Relaxed structures: Ti

In pure Ti, one Ti atom in 36 was replaced by Ni or Zn. All runs used one cell of 36 atoms, in which the atoms and the lattice relaxed.

Ti (P63/mmc), relaxed in HISS:
{"group": "P6_3/mmc", "cell": {"a": 2.92, "c": 4.627}, "sites": [["Ti", "2d", "1/3", "2/3", 0.75]]}

Ni substituting for Ti in Ti (P63/mmc), 1 in 36, relaxed in r2SCAN:
{"group": "P-6m2", "cell": {"a": 8.768, "c": 9.23}, "sites": [["Ni", "1a", 0, 0, 0], ["Ti", "1b", 0, 0, 0.5], ["Ti", "1c", "1/3", "2/3", 0], ["Ti", "1d", "1/3", "2/3", 0.5], ["Ti", "1e", "2/3", "1/3", 0], ["Ti", "1f", "2/3", "1/3", 0.5], ["Ti", "6l", 0.333, 0.0072, 0], ["Ti", "6m", 0.0024, 0.3338, 0.5], ["Ti", "6n", 0.108, 0.2159, 0.2451], ["Ti", "6n", 0.1115, 0.5557, 0.2473], ["Ti", "6n", 0.4461, 0.223, 0.2526]]}

Ni substituting for Ti in Ti (P63/mmc), 1 in 36, relaxed in PBEsol:
{"group": "P-6m2", "cell": {"a": 8.668, "c": 9.129}, "sites": [["Ni", "1a", 0, 0, 0], ["Ti", "1b", 0, 0, 0.5], ["Ti", "1c", "1/3", "2/3", 0], ["Ti", "1d", "1/3", "2/3", 0.5], ["Ti", "1e", "2/3", "1/3", 0], ["Ti", "1f", "2/3", "1/3", 0.5], ["Ti", "6l", 0.3323, 0.0066, 0], ["Ti", "6m", 0.0024, 0.3336, 0.5], ["Ti", "6n", 0.1081, 0.2163, 0.2455], ["Ti", "6n", 0.1114, 0.5557, 0.2473], ["Ti", "6n", 0.4455, 0.2227, 0.2522]]}

Ni substituting for Ti in Ti (P63/mmc), 1 in 36, relaxed in r2SCAN+rVV10:
{"group": "P-6m2", "cell": {"a": 8.745, "c": 9.204}, "sites": [["Ni", "1a", 0, 0, 0], ["Ti", "1b", 0, 0, 0.5], ["Ti", "1c", "1/3", "2/3", 0], ["Ti", "1d", "1/3", "2/3", 0.5], ["Ti", "1e", "2/3", "1/3", 0], ["Ti", "1f", "2/3", "1/3", 0.5], ["Ti", "6l", 0.3328, 0.007, 0], ["Ti", "6m", 0.0024, 0.3339, 0.5], ["Ti", "6n", 0.1079, 0.2159, 0.2451], ["Ti", "6n", 0.1116, 0.5558, 0.2473], ["Ti", "6n", 0.4461, 0.223, 0.2526]]}

Ni substituting for Ti in Ti (P63/mmc), 1 in 36, relaxed in HSE06:
{"group": "P-6m2", "cell": {"a": 8.745, "c": 9.224}, "sites": [["Ni", "1a", 0, 0, 0], ["Ti", "1b", 0, 0, 0.5], ["Ti", "1c", "1/3", "2/3", 0], ["Ti", "1d", "1/3", "2/3", 0.5], ["Ti", "1e", "2/3", "1/3", 0], ["Ti", "1f", "2/3", "1/3", 0.5], ["Ti", "6l", 0.3338, 0.0073, 0], ["Ti", "6m", 0.002, 0.334, 0.5], ["Ti", "6n", 0.1083, 0.2166, 0.246], ["Ti", "6n", 0.1115, 0.5557, 0.2475], ["Ti", "6n", 0.4458, 0.2229, 0.2526]]}

Ni substituting for Ti in Ti (P63/mmc), 1 in 36, relaxed in HISS:
{"group": "P-6m2", "cell": {"a": 8.729, "c": 9.207}, "sites": [["Ni", "1a", 0, 0, 0], ["Ti", "1b", 0, 0, 0.5], ["Ti", "1c", "1/3", "2/3", 0], ["Ti", "1d", "1/3", "2/3", 0.5], ["Ti", "1e", "2/3", "1/3", 0], ["Ti", "1f", "2/3", "1/3", 0.5], ["Ti", "6l", 0.334, 0.0075, 0], ["Ti", "6m", 0.0021, 0.3342, 0.5], ["Ti", "6n", 0.1083, 0.2165, 0.2457], ["Ti", "6n", 0.1113, 0.5557, 0.2477], ["Ti", "6n", 0.4462, 0.2231, 0.2532]]}

Zn substituting for Ti in Ti (P63/mmc), 1 in 36, relaxed in r2SCAN:
{"group": "P-6m2", "cell": {"a": 8.782, "c": 9.267}, "sites": [["Ti", "1b", 0, 0, 0.5], ["Ti", "1c", "1/3", "2/3", 0], ["Ti", "1d", "1/3", "2/3", 0.5], ["Ti", "1e", "2/3", "1/3", 0], ["Ti", "1f", "2/3", "1/3", 0.5], ["Ti", "6l", 0.3318, 0.0042, 0], ["Ti", "6m", 0.0013, 0.3338, 0.5], ["Ti", "6n", 0.1098, 0.2196, 0.2488], ["Ti", "6n", 0.1108, 0.5554, 0.2484], ["Ti", "6n", 0.4458, 0.2229, 0.2524], ["Zn", "1a", 0, 0, 0]]}

Zn substituting for Ti in Ti (P63/mmc), 1 in 36, relaxed in PBEsol:
{"group": "P-6m2", "cell": {"a": 8.682, "c": 9.169}, "sites": [["Ti", "1b", 0, 0, 0.5], ["Ti", "1c", "1/3", "2/3", 0], ["Ti", "1d", "1/3", "2/3", 0.5], ["Ti", "1e", "2/3", "1/3", 0], ["Ti", "1f", "2/3", "1/3", 0.5], ["Ti", "6l", 0.3317, 0.0038, 0], ["Ti", "6m", 0.0012, 0.3336, 0.5], ["Ti", "6n", 0.1098, 0.2196, 0.2489], ["Ti", "6n", 0.1109, 0.5554, 0.2485], ["Ti", "6n", 0.4458, 0.2229, 0.2524], ["Zn", "1a", 0, 0, 0]]}

Zn substituting for Ti in Ti (P63/mmc), 1 in 36, relaxed in r2SCAN+rVV10:
{"group": "P-6m2", "cell": {"a": 8.759, "c": 9.24}, "sites": [["Ti", "1b", 0, 0, 0.5], ["Ti", "1c", "1/3", "2/3", 0], ["Ti", "1d", "1/3", "2/3", 0.5], ["Ti", "1e", "2/3", "1/3", 0], ["Ti", "1f", "2/3", "1/3", 0.5], ["Ti", "6l", 0.3318, 0.0043, 0], ["Ti", "6m", 0.0013, 0.3338, 0.5], ["Ti", "6n", 0.1097, 0.2195, 0.2487], ["Ti", "6n", 0.1108, 0.5554, 0.2484], ["Ti", "6n", 0.4459, 0.223, 0.2525], ["Zn", "1a", 0, 0, 0]]}

Zn substituting for Ti in Ti (P63/mmc), 1 in 36, relaxed in HSE06:
{"group": "P-6m2", "cell": {"a": 8.759, "c": 9.264}, "sites": [["Ti", "1b", 0, 0, 0.5], ["Ti", "1c", "1/3", "2/3", 0], ["Ti", "1d", "1/3", "2/3", 0.5], ["Ti", "1e", "2/3", "1/3", 0], ["Ti", "1f", "2/3", "1/3", 0.5], ["Ti", "6l", 0.3322, 0.004, 0], ["Ti", "6m", 0.0009, 0.3338, 0.5], ["Ti", "6n", 0.1102, 0.2204, 0.2496], ["Ti", "6n", 0.1105, 0.5552, 0.2486], ["Ti", "6n", 0.4454, 0.2227, 0.2521], ["Zn", "1a", 0, 0, 0]]}

Zn substituting for Ti in Ti (P63/mmc), 1 in 36, relaxed in HISS:
{"group": "P-6m2", "cell": {"a": 8.747, "c": 9.235}, "sites": [["Ti", "1b", 0, 0, 0.5], ["Ti", "1c", "1/3", "2/3", 0], ["Ti", "1d", "1/3", "2/3", 0.5], ["Ti", "1e", "2/3", "1/3", 0], ["Ti", "1f", "2/3", "1/3", 0.5], ["Ti", "6l", 0.3321, 0.0042, 0], ["Ti", "6m", 0.001, 0.334, 0.5], ["Ti", "6n", 0.1101, 0.2201, 0.2494], ["Ti", "6n", 0.1104, 0.5552, 0.2486], ["Ti", "6n", 0.4454, 0.2227, 0.2522], ["Zn", "1a", 0, 0, 0]]}
